Computed properties of Zr3Cu2AuAl3 (P-62m)

This crystal was built from Zr3Rh2AuAl3 (P-62m) by replacing Rh by Cu.

Structure relaxed by r2SCAN in our DFT code. Relaxed separately: the hybrid HSE06 (our DFT code), PBEsol (our DFT code) and the machine-learned potential PET-MAD-S 1.6.

Computing times, on virtual CPUs of a shared AMD EPYC server
Method | k-points | One run
r2SCAN (our DFT code) | 5×5×9 | 53 s on 1 CPU
PBEsol (our DFT code) | 5×5×9 | 32 s on 1 CPU
SCAN (VASP) | 5×5×9 | not given
rMS-RPBEl (VASP) | 5×5×9 | not given
HSE06 (our DFT code) | 5×5×9 | 66 s on 6 CPUs
PET-MAD-S 1.6 | n/a | under 1 s on 1 CPU
One run is the wall time to compute the 9-atom cell from scratch, at fixed geometry with those k-points, plus any analysis of its bands, orbitals and charges, which differs between methods.

The cell's proportions changed by 28% as it relaxed. HSE06 tends to make a metal's bands too wide and its moments too large, so a GGA is often nearer to measurement. The density of states is a broadened average over interpolated bands, and can be 20% or more from the value at the Fermi level itself.

The crystal is hexagonal (P-62m). Its primitive cell in JSON:
{"lattice_angstrom": [[6.6254, 0.0, 0.0], [-3.3127, 5.7377, 0.0], [0.0, 0.0, 4.0762]], "species": ["Al", "Al", "Al", "Zr", "Zr", "Zr", "Cu", "Cu", "Au"], "fractional": [[0.7449, 0.0, 0.5], [0.2551, 0.2551, 0.5], [0.0, 0.7449, 0.5], [0.4269, 0.0, 0.0], [0.5731, 0.5731, 0.0], [0.0, 0.4269, 0.0], [0.3333, 0.6667, 0.5], [0.6667, 0.3333, 0.5], [0.0, 0.0, 0.0]]}

At 0 K, r2SCAN finds no imaginary vibration in a supercell of 144 atoms.

Property | r2SCAN | HSE06 | PBEsol | PET-MAD-S 1.6
Formation energy (eV/atom) | −0.542 | −0.522 | −0.512 | −0.513
Volume per atom (Å³) | 17.22 | 17.26 | 16.91 | 17.22
Bulk modulus (GPa) | n/a | n/a | 136 | 127
Density of states at E_F (states/eV per atom) | 0.33 | 0.22 | 0.38 | n/a
Shear modulus (GPa) | n/a | n/a | 73 | 63
Debye temperature from elasticity (K) | n/a | n/a | 406 | 380
Highest phonon at Γ (cm⁻¹) | n/a | n/a | 338 | 348

It has no band gap in r2SCAN. It has none in HSE06 either.